Relaxed structures: La5AgS8

In La5AgS8, every Ag atom was replaced by Li, Na or Au. Each began in the structure of La5AgS8, and the atoms and the lattice relaxed within its symmetry.

La5LiS8 (I-4), relaxed in PBEsol:
{"group": "I-4", "cell": {"a": 8.555, "c": 8.625}, "sites": [["La", "2d", 0, 0.5, 0.75], ["La", "8g", 0.1299, 0.7486, 0.3701], ["Li", "2a", 0, 0, 0], ["S", "8g", 0.0724, 0.678, 0.0446], ["S", "8g", 0.078, 0.8223, 0.6908]]}

La5NaS8 (I-4), relaxed in PBEsol:
{"group": "I-4", "cell": {"a": 8.616, "c": 8.612}, "sites": [["La", "2d", 0, 0.5, 0.75], ["La", "8g", 0.1304, 0.7486, 0.3703], ["Na", "2a", 0, 0, 0], ["S", "8g", 0.0752, 0.6714, 0.0465], ["S", "8g", 0.0775, 0.8219, 0.6912]]}
